Relaxed structures: Rb2KOCl

Films of Rb2KOCl with (100) faces were cut to different thicknesses. Each has the bulk's composition, and bare surfaces. Indices refer to the conventional cell of the ordered crystal (Cmcm). The in-plane lattice was held at the bulk's, and all atoms relaxed.

Rb2KOCl (Cmcm), relaxed in r2SCAN+D4:
{"group": "Cmcm", "cell": {"a": 4.141, "b": 14.148, "c": 9.812}, "sites": [["Cl", "4c", 0, 0.2643, 0.25], ["K", "4c", 0, 0.0677, 0.75], ["O", "4a", 0, 0, 0], ["Rb", "8f", 0, 0.3752, 0.5522]]}

The (100) surface of Rb2KOCl (Cmcm), 4.1 Å film, relaxed in HSE06:
20
Lattice="14.3222 0 0 0 9.9005 0 0 0 15.056" pbc="T T F"
Rb 2.335 0 5.834
Rb 11.987 0 5.834
Rb 2.335 4.95 5.834
Rb 11.987 4.95 5.834
O 0 0 6.625
O 0 4.95 6.625
Cl 3.581 2.475 7.528
K 7.161 2.475 7.504
Cl 10.742 2.475 7.528
Cl 3.581 7.425 7.528
K 7.161 7.425 7.504
Cl 10.742 7.425 7.528
K 0 2.475 7.552
K 0 7.425 7.552
O 7.161 0 8.431
O 7.161 4.95 8.431
Rb 4.826 0 9.222
Rb 9.496 0 9.222
Rb 4.826 4.95 9.222
Rb 9.496 4.95 9.222

The (100) surface of Rb2KOCl (Cmcm), 4.1 Å film, relaxed in PBEsol:
20
Lattice="14.0814 0 0 0 9.7978 0 0 0 15.056" pbc="T T F"
Rb 2.311 0 5.86
Rb 11.77 0 5.86
Rb 2.311 4.899 5.86
Rb 11.77 4.899 5.86
O 0 0 6.693
O 0 4.899 6.693
K 7.04 2.449 7.436
K 7.041 7.348 7.436
Cl 3.52 2.449 7.528
Cl 10.561 2.449 7.528
Cl 3.52 7.348 7.528
Cl 10.561 7.348 7.528
K 0 2.449 7.62
K 0 7.348 7.62
O 7.041 0 8.363
O 7.041 4.899 8.363
Rb 4.73 0 9.196
Rb 9.352 0 9.196
Rb 4.73 4.899 9.196
Rb 9.352 4.899 9.196

The (100) surface of Rb2KOCl (Cmcm), 4.1 Å film, relaxed in r2SCAN:
20
Lattice="14.1919 0 0 0 9.8515 0 0 0 15.056" pbc="T T F"
Rb 2.344 0 5.813
Rb 11.847 0 5.813
Rb 2.344 4.926 5.813
Rb 11.847 4.926 5.813
O 0 0 6.634
O 0 4.926 6.634
Cl 3.548 2.463 7.528
K 7.096 2.463 7.484
Cl 10.644 2.463 7.528
Cl 3.548 7.389 7.528
K 7.096 7.389 7.484
Cl 10.644 7.389 7.528
K 0 2.463 7.572
K 0 7.389 7.572
O 7.096 0 8.422
O 7.096 4.926 8.422
Rb 4.752 0 9.243
Rb 9.44 0 9.243
Rb 4.752 4.926 9.243
Rb 9.44 4.926 9.243

The (100) surface of Rb2KOCl (Cmcm), 4.1 Å film, relaxed in r2SCAN+D4:
20
Lattice="14.1718 0 0 0 9.7978 0 0 0 15.056" pbc="T T F"
Rb 2.342 0 5.802
Rb 11.83 0 5.802
Rb 2.342 4.899 5.802
Rb 11.83 4.899 5.802
O 0 0 6.628
O 0 4.899 6.628
Cl 3.543 2.449 7.528
K 7.086 2.449 7.476
Cl 10.629 2.449 7.528
Cl 3.543 7.348 7.528
K 7.086 7.348 7.476
Cl 10.629 7.348 7.528
K 0 2.449 7.58
K 0 7.348 7.58
O 7.086 0 8.428
O 7.086 4.899 8.428
Rb 4.744 0 9.254
Rb 9.428 0 9.254
Rb 4.744 4.899 9.254
Rb 9.428 4.899 9.254

The (100) surface of Rb2KOCl (Cmcm), 8.2 Å film, relaxed in HSE06:
40
Lattice="14.3222 0 0 0 9.9005 0 0 0 19.1679" pbc="T T F"
K 7.221 2.475 6.039
K 7.101 7.425 6.039
Rb 12.302 0.378 6.568
Cl 3.308 2.475 6.647
Rb 12.302 4.573 6.568
Rb 2.02 5.328 6.568
Cl 11.014 7.425 6.647
Rb 2.02 9.523 6.568
O 7.161 0 6.93
O 7.161 4.95 6.93
O 0 0 8.091
O 0 4.95 8.091
Cl 10.649 2.475 8.351
Cl 3.673 7.425 8.351
Rb 5.319 0.394 8.582
K 0.79 2.475 8.638
Rb 5.319 4.556 8.582
Rb 9.003 5.344 8.582
K 13.532 7.425 8.638
Rb 9.003 9.506 8.582
K 7.951 2.475 10.53
K 6.371 7.425 10.53
Rb 12.48 0.394 10.586
Rb 12.48 4.556 10.586
Rb 1.842 5.344 10.586
Rb 1.842 9.506 10.586
Cl 3.488 2.475 10.817
Cl 10.834 7.425 10.817
O 7.161 0 11.077
O 7.161 4.95 11.077
O 0 0 12.238
O 0 4.95 12.238
Cl 10.469 2.475 12.521
Cl 3.853 7.425 12.521
Rb 5.141 0.378 12.6
Rb 5.141 4.573 12.6
Rb 9.181 5.328 12.6
Rb 9.181 9.523 12.6
K 0.06 2.475 13.129
K 14.262 7.425 13.129

The (100) surface of Rb2KOCl (Cmcm), 8.2 Å film, relaxed in PBEsol:
40
Lattice="14.0814 0 0 0 9.7978 0 0 0 19.1679" pbc="T T F"
K 7.081 2.449 6.099
K 7 7.348 6.099
Rb 12.073 0.367 6.597
Rb 12.073 4.532 6.597
Rb 2.008 5.266 6.597
Rb 2.008 9.431 6.597
Cl 3.286 2.449 6.75
Cl 10.795 7.348 6.75
O 7.041 0 6.991
O 7.041 4.899 6.991
O 0 0 8.128
O 0 4.899 8.128
Cl 10.464 2.449 8.354
Cl 3.617 7.348 8.354
Rb 5.207 0.387 8.64
Rb 5.207 4.512 8.64
Rb 8.875 5.286 8.64
Rb 8.875 9.411 8.64
K 0.788 2.449 8.688
K 13.293 7.348 8.688
Rb 12.247 0.387 10.528
K 7.829 2.449 10.48
Rb 12.247 4.512 10.528
Rb 1.834 5.286 10.528
K 6.253 7.348 10.48
Rb 1.834 9.411 10.528
Cl 3.423 2.449 10.813
Cl 10.658 7.348 10.813
O 7.041 0 11.04
O 7.041 4.899 11.04
O 0 0 12.177
O 0 4.899 12.177
Cl 10.327 2.449 12.418
Cl 3.754 7.348 12.418
Rb 5.033 0.367 12.571
Rb 5.033 4.532 12.571
Rb 9.049 5.266 12.571
Rb 9.049 9.431 12.571
K 0.04 2.449 13.069
K 14.041 7.348 13.069

The (100) surface of Rb2KOCl (Cmcm), 8.2 Å film, relaxed in r2SCAN:
40
Lattice="14.1919 0 0 0 9.8515 0 0 0 19.1679" pbc="T T F"
K 7.103 2.463 6.064
K 7.089 7.389 6.064
Rb 12.159 0.381 6.567
Rb 12.159 4.544 6.567
Rb 2.032 5.307 6.567
Rb 2.032 9.47 6.567
Cl 3.327 2.463 6.714
Cl 10.865 7.389 6.714
O 7.096 0 6.968
O 7.096 4.926 6.968
O 0 0 8.111
O 0 4.926 8.111
Cl 10.531 2.463 8.373
Cl 3.661 7.389 8.373
Rb 5.256 0.404 8.647
Rb 5.256 4.522 8.647
Rb 8.936 5.329 8.647
Rb 8.936 9.448 8.647
K 0.805 2.463 8.699
K 13.387 7.389 8.699
Rb 12.352 0.404 10.521
K 7.901 2.463 10.468
Rb 12.352 4.522 10.521
Rb 1.84 5.329 10.521
K 6.291 7.389 10.468
Rb 1.84 9.448 10.521
Cl 3.435 2.463 10.795
Cl 10.757 7.389 10.795
O 7.096 0 11.057
O 7.096 4.926 11.057
O 0 0 12.2
O 0 4.926 12.2
Cl 10.423 2.463 12.454
Cl 3.769 7.389 12.454
Rb 5.064 0.381 12.601
Rb 5.064 4.544 12.601
Rb 9.128 5.307 12.601
Rb 9.128 9.47 12.601
K 0.007 2.463 13.104
K 14.185 7.389 13.104

The (100) surface of Rb2KOCl (Cmcm), 8.2 Å film, relaxed in r2SCAN+D4:
40
Lattice="14.1718 0 0 0 9.7978 0 0 0 19.1679" pbc="T T F"
K 7.073 2.449 6.04
K 7.099 7.348 6.04
Rb 12.146 0.388 6.571
Rb 12.146 4.511 6.571
Rb 2.025 5.286 6.571
Rb 2.025 9.41 6.571
Cl 3.324 2.449 6.708
Cl 10.848 7.348 6.708
O 7.086 0 6.957
O 7.086 4.899 6.957
O 0 0 8.119
O 0 4.899 8.119
Cl 10.521 2.449 8.391
Cl 3.651 7.348 8.391
Rb 5.249 0.405 8.639
Rb 5.249 4.494 8.639
Rb 8.923 5.304 8.639
Rb 8.923 9.393 8.639
K 0.81 2.449 8.713
K 13.362 7.348 8.713
Rb 12.335 0.405 10.529
K 7.896 2.449 10.455
Rb 12.335 4.494 10.529
Rb 1.837 5.304 10.529
K 6.276 7.348 10.455
Rb 1.837 9.393 10.529
Cl 3.435 2.449 10.777
Cl 10.737 7.348 10.777
O 7.086 0 11.049
O 7.086 4.899 11.049
O 0 0 12.211
O 0 4.899 12.211
Cl 10.41 2.449 12.46
Cl 3.762 7.348 12.46
Rb 5.061 0.388 12.597
Rb 5.061 4.511 12.597
Rb 9.111 5.286 12.597
Rb 9.111 9.41 12.597
K 14.159 2.449 13.128
K 0.013 7.348 13.128
